Relaxed structures: Cs2SrSn2Se4

In Cs2SrSn2Se4, a fraction x of the Se atoms was replaced by S. Every composition used one cell of 9 atoms with 4 of these sites, and the atoms and the lattice relaxed.

Cs2SrSn2Se4 (C2/m), relaxed in optB88-vdW (CP2K):
{"group": "C2/m", "cell": {"a": 18.815, "b": 4.324, "c": 9.146, "beta": 117.94}, "sites": [["Cs", "4i", 0.1179, 0, 0.5495], ["Se", "4i", 0.0378, 0.5, 0.7946], ["Se", "4i", 0.1845, 0, 0.2406], ["Sn", "4i", 0.1899, 0.5, 0.0434], ["Sr", "2a", 0, 0, 0]]}

Cs2SrSn2Se3S (Cm), relaxed in PBEsol (our DFT code):
{"group": "Cm", "cell": {"a": 17.962, "b": 4.189, "c": 8.946, "beta": 117.26}, "sites": [["Cs", "2a", 0.1187, 0, 0.5455], ["Cs", "2a", 0.379, 0.5, 0.4595], ["S", "2a", 0.318, 0.5, 0.7726], ["Se", "2a", 0.0425, 0.5, 0.7943], ["Se", "2a", 0.1866, 0, 0.2376], ["Se", "2a", 0.4556, 0, 0.204], ["Sn", "2a", 0.1957, 0.5, 0.042], ["Sn", "2a", 0.3057, 0, 0.9459], ["Sr", "2a", 0.4983, 0.5, 0.9985]]}

Cs2SrSn2Se3S (Cm), relaxed in r2SCAN (our DFT code):
{"group": "Cm", "cell": {"a": 18.305, "b": 4.238, "c": 9.096, "beta": 117.32}, "sites": [["Cs", "2a", 0.1188, 0, 0.5449], ["Cs", "2a", 0.3788, 0.5, 0.4602], ["S", "2a", 0.3194, 0.5, 0.776], ["Se", "2a", 0.0439, 0.5, 0.7989], ["Se", "2a", 0.1853, 0, 0.2342], ["Se", "2a", 0.4541, 0, 0.1992], ["Sn", "2a", 0.1946, 0.5, 0.043], ["Sn", "2a", 0.3066, 0, 0.9451], ["Sr", "2a", 0.4984, 0.5, 0.9986]]}

Cs2SrSn2Se2S2 (C2/m), relaxed in PBEsol (our DFT code) (doubtful: two programs disagree under PBEsol):
{"group": "C2/m", "cell": {"a": 18.278, "b": 4.16, "c": 8.717, "beta": 118.44}, "sites": [["Cs", "4i", 0.1151, 0, 0.6769], ["S", "4i", 0.0393, 0.5, 0.2771], ["Se", "4i", 0.1876, 0, 0.1287], ["Sn", "4i", 0.1882, 0.5, 0.3387], ["Sr", "2a", 0, 0, 0]]}

Cs2SrSn2Se2S2 (C2/m), relaxed in optB88-vdW (CP2K):
{"group": "C2/m", "cell": {"a": 18.664, "b": 4.212, "c": 8.787, "beta": 115.15}, "sites": [["Cs", "4i", 0.115, 0, 0.6706], ["S", "4i", 0.0291, 0.5, 0.2666], ["Se", "4i", 0.184, 0, 0.1245], ["Sn", "4i", 0.1776, 0.5, 0.331], ["Sr", "2a", 0, 0, 0]]}

Cs2SrSn2SeS3 (Cm), relaxed in PBEsol (our DFT code) (doubtful: two programs disagree under PBEsol):
{"group": "Cm", "cell": {"a": 17.975, "b": 4.134, "c": 8.712, "beta": 117.89}, "sites": [["Cs", "2a", 0.1151, 0, 0.5499], ["Cs", "2a", 0.3826, 0.5, 0.4554], ["S", "2a", 0.0414, 0.5, 0.8021], ["S", "2a", 0.3173, 0.5, 0.7662], ["S", "2a", 0.4565, 0, 0.1957], ["Se", "2a", 0.1878, 0, 0.2449], ["Sn", "2a", 0.191, 0.5, 0.0368], ["Sn", "2a", 0.3096, 0, 0.9502], ["Sr", "2a", 0.4986, 0.5, 0.9989]]}

Cs2SrSn2SeS3 (Cm), relaxed in r2SCAN (our DFT code) (doubtful: two programs disagree under PBEsol):
{"group": "Cm", "cell": {"a": 18.371, "b": 4.181, "c": 8.849, "beta": 117.99}, "sites": [["Cs", "2a", 0.1156, 0, 0.5505], ["Cs", "2a", 0.382, 0.5, 0.4548], ["S", "2a", 0.0423, 0.5, 0.8059], ["S", "2a", 0.3195, 0.5, 0.7701], ["S", "2a", 0.4556, 0, 0.1919], ["Se", "2a", 0.186, 0, 0.2409], ["Sn", "2a", 0.1892, 0.5, 0.037], ["Sn", "2a", 0.3114, 0, 0.9498], ["Sr", "2a", 0.4987, 0.5, 0.9991]]}
